Relaxed structures: Sr2TiFeO6

A uniaxial stress strained Sr2TiFeO6 along [110]. Positive strain is tensile. The atoms and the rest of the lattice relaxed, so that the only stress is the imposed one.

Sr2TiFeO6 (Fm-3m), spin-polarized, relaxed in r2SCAN (VASP):
{"group": "Fm-3m", "cell": {"a": 7.687}, "sites": [["Fe", "4a", 0, 0, 0], ["O", "24e", 0, 0, 0.2459], ["Sr", "8c", 0.25, 0.25, 0.25], ["Ti", "4b", 0, 0, 0.5]]}

Sr2TiFeO6 (Fm-3m), -1.5% uniaxial strain along [110], spin-polarized, relaxed in r2SCAN (VASP):
{"group": "Immm", "cell": {"a": 5.354, "b": 5.457, "c": 7.767}, "sites": [["Fe", "2a", 0, 0, 0], ["O", "4i", 0, 0, 0.2485], ["O", "8n", 0.2452, 0.2457, 0], ["Sr", "4j", 0, 0.5, 0.251], ["Ti", "2c", 0, 0, 0.5]]}

Sr2TiFeO6 (Fm-3m), -1.5% uniaxial strain along [110], spin-polarized, relaxed in PBEsol (Quantum ESPRESSO) (doubtful):
{"group": "Immm", "cell": {"a": 5.307, "b": 5.408, "c": 7.648}, "sites": [["Fe", "2a", 0, 0, 0], ["O", "4i", 0, 0, 0.2448], ["O", "8n", 0.2451, 0.2449, 0], ["Sr", "4j", 0, 0.5, 0.2509], ["Ti", "2c", 0, 0, 0.5]]}

Sr2TiFeO6 (Fm-3m), +1.5% uniaxial strain along [110], spin-polarized, relaxed in PBEsol (Quantum ESPRESSO) (doubtful):
{"group": "Immm", "cell": {"a": 5.37, "b": 5.469, "c": 7.592}, "sites": [["Fe", "2a", 0, 0, 0], ["O", "4i", 0, 0, 0.2451], ["O", "8n", 0.245, 0.2448, 0], ["Sr", "4j", 0, 0.5, 0.2509], ["Ti", "2c", 0, 0, 0.5]]}

Sr2TiFeO6 (Fm-3m), +3% uniaxial strain along [110], spin-polarized, relaxed in r2SCAN (VASP):
{"group": "Immm", "cell": {"a": 5.503, "b": 5.598, "c": 7.639}, "sites": [["Fe", "2a", 0, 0, 0], ["O", "4i", 0, 0, 0.2426], ["O", "8n", 0.2485, 0.2481, 0.5], ["Sr", "4j", 0, 0.5, 0.2504], ["Ti", "2c", 0, 0, 0.5]]}

Sr2TiFeO6 (Fm-3m), +3% uniaxial strain along [110], spin-polarized, relaxed in PBEsol (Quantum ESPRESSO) (doubtful):
{"group": "Immm", "cell": {"a": 5.353, "b": 5.549, "c": 7.562}, "sites": [["Fe", "2a", 0, 0, 0], ["O", "4i", 0, 0, 0.2451], ["O", "8n", 0.2451, 0.2447, 0], ["Sr", "4j", 0, 0.5, 0.2517], ["Ti", "2c", 0, 0, 0.5]]}

Sr2TiFeO6 (Fm-3m), +3% uniaxial strain along [110], other dimensions held, spin-polarized, relaxed in r2SCAN (VASP):
{"group": "Immm", "cell": {"a": 5.435, "b": 5.598, "c": 7.687}, "sites": [["Fe", "2a", 0, 0, 0], ["O", "4i", 0, 0, 0.2446], ["O", "8n", 0.2498, 0.2493, 0.5], ["Sr", "4j", 0, 0.5, 0.2508], ["Ti", "2c", 0, 0, 0.5]]}

Sr2TiFeO6 (Fm-3m), +3% uniaxial strain along [110], other dimensions held, spin-polarized, relaxed in PBEsol (Quantum ESPRESSO) (doubtful):
{"group": "Immm", "cell": {"a": 5.388, "b": 5.549, "c": 7.62}, "sites": [["Fe", "2a", 0, 0, 0], ["O", "4i", 0, 0, 0.2452], ["O", "8n", 0.2451, 0.2448, 0], ["Sr", "4j", 0, 0.5, 0.2515], ["Ti", "2c", 0, 0, 0.5]]}

Sr2TiFeO6 (Fm-3m), +3% uniaxial strain along [110], other dimensions held, spin-polarized, relaxed in vdW-DF2 (SIESTA):
{"group": "Immm", "cell": {"a": 5.565, "b": 5.732, "c": 7.87}, "sites": [["Fe", "2a", 0, 0, 0], ["O", "4i", 0, 0, 0.2432], ["O", "8n", 0.2481, 0.2472, 0.5], ["Sr", "4j", 0, 0.5, 0.2507], ["Ti", "2c", 0, 0, 0.5]]}
